Computed properties of LaInSc2O6 (R3)

This crystal was derived from YScO3 (R3; itself made from Sc2O3 by substitution) by replacing 50% of the Y by La in an ordered pattern, then replacing Y by In.

Structure relaxed by PBEsol in the program VASP. Also run on that structure: the hybrid HSE06 (VASP). Relaxed separately: the machine-learned potential MACE-MPA-0.

Computing times, on virtual CPUs of a shared server
Method | k-points | One run
PBEsol (VASP) | 5×5×5 | 97 s on 6 CPUs
HSE06 (VASP) | 3×3×3 | 18 min on 4 CPUs
MACE-MPA-0 | n/a | under 1 s on 1 CPU
One run is the wall time to compute the 10-atom cell from scratch, at fixed geometry with those k-points, plus any analysis of its bands, orbitals and charges, which differs between methods.

The crystal is trigonal (R3). Its primitive cell in POSCAR format:
LaInSc2O6
1.0
0 3.2995 -4.9726
2.8574 -1.6497 -4.9726
-2.8574 -1.6497 -4.9726
O Sc La In
6 2 1 1
Direct
0.3175 0.8766 0.5814
0.4334 0.69 0.1056
0.1056 0.4334 0.69
0.8766 0.5814 0.3175
0.5814 0.3175 0.8766
0.69 0.1056 0.4334
0.4978 0.4978 0.4978
0.6985 0.6985 0.6985
0.0012 0.0012 0.0012
0.298 0.298 0.298

La has 6 O at 2.40 to 2.41 Å; Sc has 6 O at 2.05 to 2.25 Å; In has 6 O at 2.12 to 2.36 Å.

Band gap (eV): PBEsol gives 3.16, HSE06 gives 4.80
Formation energy (eV/atom): PBEsol gives −2.987, MACE-MPA-0 gives −3.045
Volume per atom (Å³): PBEsol gives 14.06, MACE-MPA-0 gives 14.59
Bulk modulus (GPa): MACE-MPA-0 gives 123
Harmonic-mean electron mass (m_e): PBEsol gives 0.555

In PBEsol the gap is direct; the valence edge is mainly O p.

At 0 K, MACE-MPA-0 finds no imaginary vibration in a supercell of 80 atoms.